Relaxed structures: Nb2CuAl

The amount of Zn in strained Nb2CuAl was varied, by putting it in place of one Cu atom in cells of 32 and 16 atoms. In each cell the atoms and the lattice normal to the strained plane relaxed.

Nb2CuAl (Pmmm), under +1% of biaxial strain in the (001) plane ({100} on the underlying tetragonal axes), relaxed in PBEsol (VASP):
{"group": "Pmmm", "cell": {"a": 2.851, "b": 4.031, "c": 5.425}, "sites": [["Al", "1c", 0, 0, 0.5], ["Cu", "1a", 0, 0, 0], ["Nb", "2t", 0.5, 0.5, 0.2465]]}

Nb2CuAl (Pmmm), under +1% of biaxial strain in the (001) plane ({100} on the underlying tetragonal axes), relaxed in WC (GPAW):
{"group": "Pmmm", "cell": {"a": 2.851, "b": 4.031, "c": 5.441}, "sites": [["Al", "1c", 0, 0, 0.5], ["Cu", "1a", 0, 0, 0], ["Nb", "2t", 0.5, 0.5, 0.2464]]}

Nb2CuAl (Pmmm), under +1% of biaxial strain in the (001) plane ({100} on the underlying tetragonal axes), relaxed in r2SCAN (GPAW):
{"group": "Pmmm", "cell": {"a": 2.851, "b": 4.031, "c": 5.522}, "sites": [["Al", "1c", 0, 0, 0.5], ["Cu", "1a", 0, 0, 0], ["Nb", "2t", 0.5, 0.5, 0.2462]]}

Nb2CuAl (Pmmm), under +1% of biaxial strain in the (001) plane ({100} on the underlying tetragonal axes), relaxed in optB88-vdW (CP2K):
{"group": "Pmmm", "cell": {"a": 2.851, "b": 4.031, "c": 5.569}, "sites": [["Al", "1c", 0, 0, 0.5], ["Cu", "1a", 0, 0, 0], ["Nb", "2t", 0.5, 0.5, 0.2462]]}

Zn substituting for Cu in Nb2CuAl (Pmmm), under +1% of biaxial strain in the (001) plane ({100} on the underlying tetragonal axes), 12.5% Zn, relaxed in PBEsol (VASP):
{"group": "Immm", "cell": {"a": 8.063, "b": 10.897, "c": 11.405}, "sites": [["Al", "4g", 0, 0.2559, 0], ["Al", "4h", 0, 0.2511, 0.5], ["Al", "8l", 0, 0.2514, 0.2478], ["Cu", "2b", 0, 0.5, 0.5], ["Cu", "2c", 0, 0, 0.5], ["Cu", "2d", 0, 0.5, 0], ["Cu", "4i", 0, 0, 0.2481], ["Cu", "4j", 0, 0.5, 0.2484], ["Nb", "16o", 0.2455, 0.1229, 0.3747], ["Nb", "16o", 0.2488, 0.3759, 0.3748], ["Zn", "2a", 0, 0, 0]]}

Zn substituting for Cu in Nb2CuAl (Pmmm), under +1% of biaxial strain in the (001) plane ({100} on the underlying tetragonal axes), 12.5% Zn, relaxed in optB88-vdW (CP2K):
{"group": "Immm", "cell": {"a": 8.063, "b": 11.183, "c": 11.405}, "sites": [["Al", "4g", 0, 0.2541, 0], ["Al", "4h", 0, 0.2494, 0.5], ["Al", "8l", 0, 0.2498, 0.2486], ["Cu", "2b", 0, 0.5, 0.5], ["Cu", "2c", 0, 0, 0.5], ["Cu", "2d", 0, 0.5, 0], ["Cu", "4i", 0, 0, 0.2488], ["Cu", "4j", 0, 0.5, 0.2495], ["Nb", "16o", 0.248, 0.3759, 0.3748], ["Nb", "16o", 0.2483, 0.1229, 0.3747], ["Zn", "2a", 0, 0, 0]]}

Zn substituting for Cu in Nb2CuAl (Pmmm), under +1% of biaxial strain in the (001) plane ({100} on the underlying tetragonal axes), 25% Zn, relaxed in PBEsol (VASP):
{"group": "Fmmm", "cell": {"a": 8.063, "b": 10.955, "c": 11.405}, "sites": [["Al", "8c", 0, 0.25, 0.25], ["Al", "8h", 0, 0.2421, 0.5], ["Cu", "4b", 0, 0, 0.5], ["Cu", "8i", 0, 0, 0.2554], ["Nb", "32p", 0.2455, 0.1237, 0.1256], ["Zn", "4a", 0, 0, 0]]}

Zn substituting for Cu in Nb2CuAl (Pmmm), under +1% of biaxial strain in the (001) plane ({100} on the underlying tetragonal axes), 25% Zn, relaxed in WC (GPAW):
{"group": "Fmmm", "cell": {"a": 8.063, "b": 10.98, "c": 11.405}, "sites": [["Al", "8c", 0, 0.25, 0.25], ["Al", "8h", 0, 0.2427, 0.5], ["Cu", "4b", 0, 0, 0.5], ["Cu", "8i", 0, 0, 0.2548], ["Nb", "32p", 0.246, 0.1236, 0.1255], ["Zn", "4a", 0, 0, 0]]}

Zn substituting for Cu in Nb2CuAl (Pmmm), under +1% of biaxial strain in the (001) plane ({100} on the underlying tetragonal axes), 25% Zn, relaxed in r2SCAN (GPAW):
{"group": "Fmmm", "cell": {"a": 8.063, "b": 11.12, "c": 11.405}, "sites": [["Al", "8c", 0, 0.25, 0.25], ["Al", "8h", 0, 0.2435, 0.5], ["Cu", "4b", 0, 0, 0.5], ["Cu", "8i", 0, 0, 0.2541], ["Nb", "32p", 0.2467, 0.1234, 0.1255], ["Zn", "4a", 0, 0, 0]]}

Zn substituting for Cu in Nb2CuAl (Pmmm), under +1% of biaxial strain in the (001) plane ({100} on the underlying tetragonal axes), 25% Zn, relaxed in optB88-vdW (CP2K):
{"group": "Fmmm", "cell": {"a": 8.063, "b": 11.211, "c": 11.405}, "sites": [["Al", "8c", 0, 0.25, 0.25], ["Al", "8h", 0, 0.2446, 0.5], ["Cu", "4b", 0, 0, 0.5], ["Cu", "8i", 0, 0, 0.2528], ["Nb", "32p", 0.248, 0.1236, 0.1255], ["Zn", "4a", 0, 0, 0]]}
